Computed properties of NaFeClBr3 (P1)

This crystal was derived from AgFeClBr3 (P1) by replacing Ag by Na.

Structure relaxed by PBEsol in the program VASP. Also run on that structure: the hybrid HSE06 (VASP) and r2SCAN (VASP).

Computing times, on virtual CPUs of a shared AMD EPYC server
Method | k-points | One run
PBEsol (VASP) | 4×4×3 | 4.1 min on 8 CPUs
r2SCAN (VASP) | 4×4×3 | 9.3 min on 8 CPUs
HSE06 (VASP) | 2×2×2 | 5.3 min on 16 CPUs
One run is the wall time to compute the 12-atom cell from scratch, at fixed geometry with those k-points, plus any analysis of its bands, orbitals and charges, which differs between methods.

The cell's proportions changed by 22% as it relaxed. The formation energy's elemental references include the Br2 molecule. Bulk NaFeClBr3 was computed with one antiparallel order, which can lower its symmetry. At its relaxed geometry under PBEsol, the parallel order ends within 15 meV per magnetic atom, so the true order is left open.

The crystal is triclinic (P1). Its 12-atom cell in extended XYZ format, in Å:
12
Lattice="-3.0301 -3.0462 -4.851 -3.3655 -3.3109 5.1188 -6.452 6.4275 -0.0591" pbc="T T T"
Cl -4.344 -1.355 1.074
Cl -7.402 1.992 -3.941
Fe -3.314 -0.053 2.495
Fe -9.738 -0.018 2.599
Br -4.869 -4.388 -1.106
Br -8.513 1.634 1.508
Br -8 4.334 -1.218
Br -4.898 2.004 -1.27
Br -5.119 -1.448 -3.447
Br -7.972 -2.058 -1.055
Na -3.073 -3.006 -4.755
Na -6.467 0.076 0.201

Property | Method and value
Band gap (eV) | PBEsol gives 1.15, HSE06 gives 3.29, r2SCAN gives 1.93
Formation energy (eV/atom) | PBEsol gives −0.966
Volume per atom (Å³) | PBEsol gives 34.07

In PBEsol the gap is nearly direct; the valence edge is mainly Br p and Fe d; the conduction edge is mainly Fe d. The machine-learned potential MACE-MPA-0 has no result, as it relaxes the crystal to another structure. PBEsol+DMFT in the program w2dynamics has no result, as it moved more charge than its fixed density allows.